Computed properties of PtAuAl4 (P4/mmm)

PtAuAl4 was modelled from PtCuAl4 (P4/mmm; itself made from Al2Cu by substitution) by replacing Cu by Au.

How was it computed?
PBEsol: plane-wave DFT (GPAW), gave the structure
PET-OMat-S: machine-learned potential, relaxed for itself
revPBE: plane-wave DFT (VASP), relaxed for itself

Computing times, on virtual CPUs of a shared server
Method | k-points | One run
PBEsol (GPAW) | 9×9×7 | 86 s on 2 CPUs
revPBE (VASP) | 9×9×7 | not given
r2SCAN (VASP) | 9×9×7 | not given
PET-OMat-S | n/a | under 1 s on 1 CPU
One run is the wall time to compute the 6-atom cell from scratch, at fixed geometry with those k-points, plus any analysis of its bands, orbitals and charges, which differs between methods.

A machine-learned potential finds that this structure, once disturbed, distorts and gains at least 116 meV per atom. The density of states is a broadened average over interpolated bands, and can be 20% or more from the value at the Fermi level itself.

Where are the atoms?
The crystal is tetragonal (P4/mmm). Its primitive cell in extended XYZ format, in Å:
6
Lattice="4.1323 0 0 0 4.1323 0 0 0 6.3511" pbc="T T T"
Al 2.066 0 1.66
Al 0 2.066 1.66
Al 2.066 0 4.691
Al 0 2.066 4.691
Au 0 0 0
Pt 0 0 3.176

What is known of its stability?
At 0 K, PET-OMat-S finds it unstable, with imaginary vibration in a supercell of 48 atoms (down to 91i cm⁻¹).

What does the calculation predict?
Property | PBEsol | PET-OMat-S | revPBE
Formation energy (eV/atom) | −0.360 | −0.376 | −0.371
Volume per atom (Å³) | 18.07 | 18.44 | 18.76
Bulk modulus (GPa) | n/a | 104 | n/a
Density of states at E_F (states/eV per atom) | 0.37 | n/a | 0.39

It has no band gap in PBEsol. The force field EAM has no result, as it relaxes the crystal to another structure.